Relaxed structures: Ru2Rh3CoAl6

One point defect at a time was put into Ru2Rh3CoAl6: Ru-on-Al antisite (next to 2 Co, 4 Rh and 2 Ru); Co-on-Rh antisite (site 1 of 2); Ru-on-Rh antisite (site 2 of 2). The perfect cell has 24 atoms. Its lattice was held, and the atoms relaxed.

Ru2Rh3CoAl6 (I4/mmm), relaxed in r2SCAN:
{"group": "I4/mmm", "cell": {"a": 4.18, "c": 17.721}, "sites": [["Al", "4d", 0, 0.5, 0.25], ["Al", "8g", 0, 0.5, 0.0828], ["Co", "2a", 0, 0, 0], ["Rh", "2b", 0, 0, 0.5], ["Rh", "4e", 0, 0, 0.1645], ["Ru", "4e", 0, 0, 0.334]]}

Ru2Rh3CoAl6 (I4/mmm), relaxed in PBEsol:
{"group": "I4/mmm", "cell": {"a": 4.173, "c": 17.689}, "sites": [["Al", "4d", 0, 0.5, 0.25], ["Al", "8g", 0, 0.5, 0.0827], ["Co", "2a", 0, 0, 0], ["Rh", "2b", 0, 0, 0.5], ["Rh", "4e", 0, 0, 0.1647], ["Ru", "4e", 0, 0, 0.3341]]}

A neutral Ru-on-Al antisite (next to 2 Co, 4 Rh and 2 Ru) in Ru2Rh3CoAl6 (I4/mmm), 24-atom cell, spin-polarized, relaxed in r2SCAN:
24
Lattice="-4.1805 4.1805 0 -4.1805 -4.1805 0 2.0902 2.0902 8.8604" pbc="T T T"
Rh -6.202 -2.091 0.015
Rh -2.158 -2.089 0.015
Al -4.18 2.09 1.447
Al -4.18 -2.09 1.506
Al -6.271 0 1.475
Al -2.09 0 1.478
Rh -4.181 0.009 2.928
Ru -6.269 2.089 2.933
Ru -2.092 2.091 2.933
Rh -4.179 4.172 2.928
Al -4.18 -2.09 4.413
Al -6.271 0 4.419
Al -2.09 0 4.39
Al -4.18 2.09 4.42
Rh -2.091 -2.066 5.903
Ru -4.192 -0.002 5.931
Rh -2.09 2.066 5.903
Ru -4.169 4.182 5.931
Al -2.09 0 7.384
Al -4.18 2.09 7.397
Al 0 2.09 7.398
Ru -2.09 4.18 7.46
Co -2.09 2.1 8.859
Co -2.091 6.261 8.859

A neutral Ru-on-Al antisite (next to 2 Co, 4 Rh and 2 Ru) in Ru2Rh3CoAl6 (I4/mmm), 24-atom cell, spin-polarized, relaxed in PBEsol:
24
Lattice="-4.1729 4.1729 0 -4.1729 -4.1729 0 2.0865 2.0865 8.8447" pbc="T T T"
Rh -6.179 -2.087 0.02
Rh -2.167 -2.086 0.02
Al -4.173 2.086 1.428
Al -4.173 -2.086 1.516
Al -6.259 0 1.467
Al -2.086 0 1.473
Rh -4.175 0.011 2.919
Ru -6.254 2.083 2.93
Ru -2.092 2.09 2.93
Rh -4.17 4.162 2.919
Al -4.173 -2.086 4.403
Al -6.259 0 4.418
Al -2.086 0 4.374
Al -4.173 2.086 4.413
Rh -2.087 -2.054 5.899
Ru -4.19 -0.001 5.927
Rh -2.086 2.054 5.899
Ru -4.155 4.174 5.927
Al -2.086 0 7.371
Al -4.173 2.086 7.394
Al 0 2.086 7.395
Ru -2.086 4.173 7.436
Co -2.085 2.103 8.828
Co -2.087 6.243 8.828

A neutral Co-on-Rh antisite (site 1 of 2) in Ru2Rh3CoAl6 (I4/mmm), 24-atom cell, relaxed in r2SCAN:
24
Lattice="-4.1805 4.1805 0 -4.1805 -4.1805 0 2.0902 2.0902 8.8604" pbc="T T T"
Al -4.177 -2.094 1.468
Al -6.275 0.003 1.468
Al -2.086 -0.003 1.468
Al -4.184 2.094 1.468
Rh -4.18 0 2.92
Rh 0 0 2.927
Ru -2.09 -2.09 2.954
Ru -2.09 2.09 2.954
Al -2.091 0.023 4.451
Al -4.157 2.089 4.451
Al -0.023 2.091 4.451
Al -2.089 4.157 4.451
Ru -4.18 0 5.918
Ru 0 0 5.919
Co -2.09 2.09 5.936
Rh -2.09 -2.09 5.951
Al -2.091 0.035 7.371
Al -4.146 2.09 7.371
Al -0.035 2.091 7.371
Al -2.09 4.146 7.371
Co -2.09 -2.09 8.849
Co -2.09 2.09 8.847
Rh -4.18 0 8.857
Rh 0 0 8.853

A neutral Co-on-Rh antisite (site 1 of 2) in Ru2Rh3CoAl6 (I4/mmm), 24-atom cell, relaxed in PBEsol:
24
Lattice="-4.1729 4.1729 0 -4.1729 -4.1729 0 2.0865 2.0865 8.8447" pbc="T T T"
Al -4.17 -2.091 1.464
Al -6.264 0.003 1.464
Al -2.082 -0.003 1.464
Al -4.176 2.091 1.464
Ru -2.086 -2.086 2.947
Rh -4.173 0 2.918
Rh 0 0 2.925
Ru -2.086 2.086 2.945
Al -2.087 0.023 4.443
Al -4.15 2.086 4.443
Al -0.023 2.087 4.443
Al -2.086 4.15 4.443
Rh -2.086 -2.086 5.938
Ru -4.173 0 5.91
Ru 0 0 5.91
Co -2.086 2.086 5.923
Al -2.087 0.035 7.36
Al -4.137 2.086 7.36
Al -0.035 2.087 7.36
Al -2.086 4.137 7.36
Co -2.086 -2.086 8.832
Rh -4.173 0 8.84
Rh 0 0 8.837
Co -2.086 2.086 8.834

A neutral Ru-on-Rh antisite (site 2 of 2) in Ru2Rh3CoAl6 (I4/mmm), 24-atom cell, relaxed in r2SCAN:
{"group": "Cmmm", "cell": {"a": 5.912, "b": 17.721, "c": 5.912}, "sites": [["Al", "8m", 0.25, 0.25, 0.2507], ["Al", "16r", 0.2482, 0.4182, 0.2481], ["Co", "2a", 0, 0, 0], ["Co", "2c", 0, 0.5, 0.5], ["Rh", "2d", 0, 0, 0.5], ["Rh", "4i", 0, 0.1644, 0], ["Rh", "4j", 0, 0.3352, 0.5], ["Ru", "2b", 0, 0.5, 0], ["Ru", "4i", 0, 0.3325, 0], ["Ru", "4j", 0, 0.1654, 0.5]]}

A neutral Ru-on-Rh antisite (site 2 of 2) in Ru2Rh3CoAl6 (I4/mmm), 24-atom cell, relaxed in PBEsol:
{"group": "Cmmm", "cell": {"a": 5.901, "b": 17.689, "c": 5.901}, "sites": [["Al", "8m", 0.25, 0.25, 0.2506], ["Al", "16r", 0.2483, 0.4182, 0.2482], ["Co", "2a", 0, 0, 0], ["Co", "2c", 0, 0.5, 0.5], ["Rh", "2d", 0, 0, 0.5], ["Rh", "4i", 0, 0.1645, 0], ["Rh", "4j", 0, 0.3351, 0.5], ["Ru", "2b", 0, 0.5, 0], ["Ru", "4i", 0, 0.3327, 0], ["Ru", "4j", 0, 0.1653, 0.5]]}
